Relaxed structures: C6F15P

Hydrostatic pressure was applied to C6F15P. The atoms and the lattice relaxed at each pressure.

C6F15P (R-3), relaxed in HSE06+D3 (VASP):
{"group": "R-3", "cell": {"a": 13.461, "c": 10.725}, "sites": [["C", "18f", 0.0065, 0.8784, 0.7279], ["C", "18f", 0.0507, 0.2323, 0.192], ["F", "18f", 0.0046, 0.788, 0.9169], ["F", "18f", 0.0168, 0.3953, 0.9172], ["F", "18f", 0.0413, 0.1464, 0.3865], ["F", "18f", 0.0677, 0.5613, 0.8358], ["F", "18f", 0.0929, 0.2108, 0.7159], ["P", "6c", 0, 0, 0.1883]]}

C6F15P (R-3), relaxed in rVV10 (our DFT code):
{"group": "R-3", "cell": {"a": 13.376, "c": 10.544}, "sites": [["C", "18f", 0.0068, 0.8763, 0.7267], ["C", "18f", 0.0519, 0.2359, 0.1913], ["F", "18f", 0.0043, 0.7846, 0.9214], ["F", "18f", 0.0105, 0.3913, 0.9176], ["F", "18f", 0.042, 0.1483, 0.3912], ["F", "18f", 0.0647, 0.5617, 0.8345], ["F", "18f", 0.0948, 0.2153, 0.714], ["P", "6c", 0, 0, 0.1852]]}

C6F15P (R-3), relaxed in r2SCAN+D3(BJ) (our DFT code):
{"group": "R-3", "cell": {"a": 13.357, "c": 10.672}, "sites": [["C", "18f", 0.0062, 0.8775, 0.7276], ["C", "18f", 0.0524, 0.2346, 0.1928], ["F", "18f", 0.0043, 0.7839, 0.9156], ["F", "18f", 0.0133, 0.3961, 0.9201], ["F", "18f", 0.0422, 0.1462, 0.3871], ["F", "18f", 0.0673, 0.5626, 0.8346], ["F", "18f", 0.0945, 0.2126, 0.7149], ["P", "6c", 0, 0, 0.1861]]}

C6F15P (R-3), at 1.5 GPa, relaxed in HSE06+D3 (VASP):
{"group": "R-3", "cell": {"a": 13.113, "c": 10.272}, "sites": [["C", "18f", 0.0064, 0.8756, 0.7267], ["C", "18f", 0.0541, 0.2372, 0.1894], ["F", "18f", 0.0005, 0.7845, 0.9257], ["F", "18f", 0.009, 0.3903, 0.9144], ["F", "18f", 0.0419, 0.1494, 0.3929], ["F", "18f", 0.0628, 0.5629, 0.8356], ["F", "18f", 0.0966, 0.2169, 0.7155], ["P", "6c", 0, 0, 0.186]]}

C6F15P (R-3), at 1.5 GPa, relaxed in rVV10 (our DFT code):
{"group": "R-3", "cell": {"a": 13.076, "c": 10.186}, "sites": [["C", "18f", 0.0064, 0.8738, 0.726], ["C", "18f", 0.056, 0.2402, 0.1891], ["F", "18f", 0.0001, 0.7808, 0.9285], ["F", "18f", 0.0031, 0.3891, 0.9154], ["F", "18f", 0.0428, 0.1506, 0.3963], ["F", "18f", 0.0619, 0.5651, 0.8336], ["F", "18f", 0.099, 0.2209, 0.7139], ["P", "6c", 0, 0, 0.183]]}

C6F15P (R-3), at 1.5 GPa, relaxed in r2SCAN+D3(BJ) (our DFT code):
{"group": "R-3", "cell": {"a": 13.012, "c": 10.194}, "sites": [["C", "18f", 0.0064, 0.8746, 0.7255], ["C", "18f", 0.0549, 0.2389, 0.1898], ["F", "18f", 0.0017, 0.7819, 0.9249], ["F", "18f", 0.0056, 0.3905, 0.9165], ["F", "18f", 0.0433, 0.1501, 0.3944], ["F", "18f", 0.0631, 0.564, 0.8335], ["F", "18f", 0.0981, 0.2188, 0.7127], ["P", "6c", 0, 0, 0.1848]]}

C6F15P (R-3), at 3 GPa, relaxed in HSE06+D3 (VASP):
{"group": "R-3", "cell": {"a": 12.914, "c": 10.031}, "sites": [["C", "18f", 0.0064, 0.8743, 0.7271], ["C", "18f", 0.0567, 0.24, 0.1875], ["F", "18f", 0.0024, 0.2187, 0.0692], ["F", "18f", 0.0041, 0.3891, 0.9132], ["F", "18f", 0.0419, 0.1501, 0.3956], ["F", "18f", 0.0612, 0.5652, 0.8345], ["F", "18f", 0.0991, 0.2207, 0.7163], ["P", "6c", 0, 0, 0.1833]]}

C6F15P (R-3), at 3 GPa, relaxed in rVV10 (our DFT code):
{"group": "R-3", "cell": {"a": 12.887, "c": 9.994}, "sites": [["C", "18f", 0.0065, 0.8727, 0.7271], ["C", "18f", 0.0592, 0.2432, 0.1877], ["F", "18f", 0.0019, 0.6106, 0.0844], ["F", "18f", 0.0031, 0.2236, 0.0677], ["F", "18f", 0.0419, 0.1501, 0.3982], ["F", "18f", 0.061, 0.5681, 0.8323], ["F", "18f", 0.1016, 0.2248, 0.7162], ["P", "6c", 0, 0, 0.1796]]}

C6F15P (R-3), at 3 GPa, relaxed in r2SCAN+D3(BJ) (our DFT code):
{"group": "R-3", "cell": {"a": 12.827, "c": 9.97}, "sites": [["C", "18f", 0.0067, 0.8734, 0.7244], ["C", "18f", 0.0567, 0.2409, 0.1886], ["F", "18f", 0.0009, 0.2191, 0.0702], ["F", "18f", 0.0017, 0.3883, 0.9144], ["F", "18f", 0.0435, 0.1518, 0.3982], ["F", "18f", 0.0617, 0.5659, 0.8344], ["F", "18f", 0.1003, 0.2225, 0.7119], ["P", "6c", 0, 0, 0.1844]]}

C6F15P (R-3), at 4.5 GPa, relaxed in HSE06+D3 (VASP):
{"group": "R-3", "cell": {"a": 12.767, "c": 9.869}, "sites": [["C", "18f", 0.0069, 0.8734, 0.7266], ["C", "18f", 0.0582, 0.2416, 0.1868], ["F", "18f", 0.0009, 0.3878, 0.9121], ["F", "18f", 0.0043, 0.2198, 0.0658], ["F", "18f", 0.0415, 0.1509, 0.3982], ["F", "18f", 0.0604, 0.567, 0.8352], ["F", "18f", 0.1008, 0.2238, 0.7164], ["P", "6c", 0, 0, 0.1826]]}

C6F15P (R-3), at 4.5 GPa, relaxed in rVV10 (our DFT code):
{"group": "R-3", "cell": {"a": 12.772, "c": 9.829}, "sites": [["C", "18f", 0.0073, 0.8722, 0.7259], ["C", "18f", 0.0593, 0.2436, 0.1868], ["F", "18f", 0.0032, 0.6138, 0.0876], ["F", "18f", 0.0051, 0.222, 0.0631], ["F", "18f", 0.0417, 0.1517, 0.4013], ["F", "18f", 0.0597, 0.5686, 0.8352], ["F", "18f", 0.1025, 0.2273, 0.7151], ["P", "6c", 0, 0, 0.1801]]}

C6F15P (R-3), at 4.5 GPa, relaxed in r2SCAN+D3(BJ) (our DFT code):
{"group": "R-3", "cell": {"a": 12.686, "c": 9.814}, "sites": [["C", "18f", 0.0071, 0.8727, 0.7248], ["C", "18f", 0.0585, 0.2427, 0.1875], ["F", "18f", 0.0016, 0.6122, 0.0862], ["F", "18f", 0.003, 0.2213, 0.0669], ["F", "18f", 0.043, 0.1519, 0.4], ["F", "18f", 0.061, 0.5679, 0.8341], ["F", "18f", 0.102, 0.2255, 0.7128], ["P", "6c", 0, 0, 0.1823]]}

C6F15P (R-3), at 6 GPa, relaxed in HSE06+D3 (VASP):
{"group": "R-3", "cell": {"a": 12.653, "c": 9.742}, "sites": [["C", "18f", 0.0074, 0.873, 0.7262], ["C", "18f", 0.0589, 0.2426, 0.1861], ["F", "18f", 0.0013, 0.6133, 0.0887], ["F", "18f", 0.0053, 0.2205, 0.0634], ["F", "18f", 0.0413, 0.1514, 0.4002], ["F", "18f", 0.0601, 0.5681, 0.8354], ["F", "18f", 0.1018, 0.226, 0.7161], ["P", "6c", 0, 0, 0.1818]]}

C6F15P (R-3), at 6 GPa, relaxed in rVV10 (our DFT code):
{"group": "R-3", "cell": {"a": 12.659, "c": 9.719}, "sites": [["C", "18f", 0.0079, 0.8718, 0.7258], ["C", "18f", 0.0603, 0.2446, 0.1862], ["F", "18f", 0.0056, 0.6142, 0.0881], ["F", "18f", 0.0062, 0.223, 0.061], ["F", "18f", 0.0413, 0.1518, 0.4028], ["F", "18f", 0.0598, 0.5702, 0.8353], ["F", "18f", 0.1035, 0.5406, 0.3819], ["P", "6c", 0, 0, 0.179]]}

C6F15P (R-3), at 6 GPa, relaxed in r2SCAN+D3(BJ) (our DFT code):
{"group": "R-3", "cell": {"a": 12.57, "c": 9.698}, "sites": [["C", "18f", 0.0075, 0.8721, 0.7248], ["C", "18f", 0.06, 0.244, 0.1868], ["F", "18f", 0.0041, 0.6127, 0.0869], ["F", "18f", 0.005, 0.2228, 0.0642], ["F", "18f", 0.0424, 0.152, 0.4016], ["F", "18f", 0.0606, 0.5696, 0.8346], ["F", "18f", 0.1035, 0.2281, 0.7135], ["P", "6c", 0, 0, 0.1812]]}
